Relaxed structures: In2AsSb

Biaxial strain was applied to In2AsSb in the (0001) plane. Positive strain is tensile. The atoms and the rest of the lattice relaxed, so that the only stress is the imposed one.

In2AsSb (P3m1), +1% biaxial strain in the (0001) plane, relaxed in PBE (VASP):
{"group": "P3m1", "cell": {"a": 4.571, "c": 7.412}, "sites": [["As", "1a", 0, 0, 0.8769], ["In", "1a", 0, 0, 0.5138], ["In", "1c", "2/3", "1/3", 0.9858], ["Sb", "1c", "2/3", "1/3", 0.3745]]}

In2AsSb (P3m1), +2% biaxial strain in the (0001) plane, relaxed in PBE (VASP):
{"group": "P3m1", "cell": {"a": 4.616, "c": 7.377}, "sites": [["As", "1a", 0, 0, 0.8779], ["In", "1a", 0, 0, 0.5127], ["In", "1c", "2/3", "1/3", 0.9847], ["Sb", "1c", "2/3", "1/3", 0.3757]]}

In2AsSb (P3m1), +3% biaxial strain in the (0001) plane, relaxed in PBE (VASP):
{"group": "P3m1", "cell": {"a": 4.661, "c": 7.342}, "sites": [["As", "1a", 0, 0, 0.8788], ["In", "1a", 0, 0, 0.5115], ["In", "1c", "2/3", "1/3", 0.9838], ["Sb", "1c", "2/3", "1/3", 0.377]]}

In2AsSb (P3m1), +3% biaxial strain in the (0001) plane, other dimensions held, relaxed in PBE (VASP):
{"group": "P3m1", "cell": {"a": 4.661, "c": 7.45}, "sites": [["As", "1a", 0, 0, 0.8773], ["In", "1a", 0, 0, 0.5125], ["In", "1c", "2/3", "1/3", 0.9851], ["Sb", "1c", "2/3", "1/3", 0.3761]]}
